Relaxed structures: Ge4Si

In Ge4Si, a fraction x of the Si atoms was replaced by Sn. Every composition used one cell of 10 atoms with 2 of these sites, and the atoms and the lattice relaxed.

Ge4Si (Imm2), relaxed in PBEsol (our DFT code):
{"group": "Imm2", "cell": {"a": 3.977, "b": 19.865, "c": 5.614}, "sites": [["Ge", "2a", 0, 0, 0.004], ["Ge", "2b", 0, 0.5, 0.2507], ["Ge", "4d", 0, 0.1018, 0.2503], ["Ge", "4d", 0, 0.2021, 0.9934], ["Ge", "4d", 0, 0.398, 0.0044], ["Si", "4d", 0, 0.2991, 0.2497]]}

Ge4Si (Imm2), relaxed in PBE (VASP):
{"group": "Imm2", "cell": {"a": 4.042, "b": 20.197, "c": 5.707}, "sites": [["Ge", "2a", 0, 0, 0.0047], ["Ge", "2b", 0, 0.5, 0.251], ["Ge", "4d", 0, 0.1021, 0.2504], ["Ge", "4d", 0, 0.2024, 0.9924], ["Ge", "4d", 0, 0.3977, 0.0051], ["Si", "4d", 0, 0.2989, 0.2493]]}

Ge8SnSi (Cm), relaxed in PBEsol (our DFT code):
{"group": "Cm", "cell": {"a": 21.063, "b": 4.053, "c": 5.734, "beta": 105.78}, "sites": [["Ge", "2a", 0.004, 0.5, 0.255], ["Ge", "2a", 0.0979, 0, 0.8492], ["Ge", "2a", 0.1024, 0.5, 0.607], ["Ge", "2a", 0.1933, 0, 0.2096], ["Ge", "2a", 0.2979, 0.5, 0.7662], ["Ge", "2a", 0.4021, 0.5, 0.6512], ["Ge", "2a", 0.4066, 0, 0.4116], ["Ge", "2a", 0.4998, 0.5, 0.0046], ["Si", "2a", 0.197, 0.5, 0.4467], ["Sn", "2a", 0.299, 0, 0.0489]]}

Ge8SnSi (Cm), relaxed in PBE (VASP):
{"group": "Cm", "cell": {"a": 21.432, "b": 4.123, "c": 5.837, "beta": 105.79}, "sites": [["Ge", "2a", 0.0039, 0.5, 0.2549], ["Ge", "2a", 0.0983, 0, 0.8499], ["Ge", "2a", 0.1026, 0.5, 0.6066], ["Ge", "2a", 0.1936, 0, 0.211], ["Ge", "2a", 0.2975, 0.5, 0.7667], ["Ge", "2a", 0.4019, 0.5, 0.6509], ["Ge", "2a", 0.4063, 0, 0.4106], ["Ge", "2a", 0.4998, 0.5, 0.0039], ["Si", "2a", 0.1971, 0.5, 0.4471], ["Sn", "2a", 0.2989, 0, 0.0484]]}

Ge8SnSi (Cm), relaxed in r2SCAN (our DFT code):
{"group": "Cm", "cell": {"a": 21.075, "b": 4.056, "c": 5.738, "beta": 105.77}, "sites": [["Ge", "2a", 0.0038, 0.5, 0.2551], ["Ge", "2a", 0.098, 0, 0.8496], ["Ge", "2a", 0.1023, 0.5, 0.6067], ["Ge", "2a", 0.1934, 0, 0.2094], ["Ge", "2a", 0.2979, 0.5, 0.7664], ["Ge", "2a", 0.4022, 0.5, 0.6513], ["Ge", "2a", 0.4065, 0, 0.4118], ["Ge", "2a", 0.4998, 0.5, 0.0047], ["Si", "2a", 0.197, 0.5, 0.4468], ["Sn", "2a", 0.2991, 0, 0.0482]]}

Ge4Sn (Imm2), relaxed in PBE (VASP):
{"group": "Imm2", "cell": {"a": 4.212, "b": 21.111, "c": 5.953}, "sites": [["Ge", "2a", 0, 0, 0.9872], ["Ge", "2b", 0, 0.5, 0.2465], ["Ge", "4d", 0, 0.0941, 0.2489], ["Ge", "4d", 0, 0.1936, 0.0208], ["Ge", "4d", 0, 0.406, 0.9873], ["Sn", "4d", 0, 0.3026, 0.2511]]}

Ge4Sn (Imm2), relaxed in r2SCAN (our DFT code):
{"group": "Imm2", "cell": {"a": 4.142, "b": 20.752, "c": 5.847}, "sites": [["Ge", "2a", 0, 0, 0.987], ["Ge", "2b", 0, 0.5, 0.2463], ["Ge", "4d", 0, 0.0939, 0.2487], ["Ge", "4d", 0, 0.1934, 0.0213], ["Ge", "4d", 0, 0.4061, 0.9868], ["Sn", "4d", 0, 0.3027, 0.2515]]}
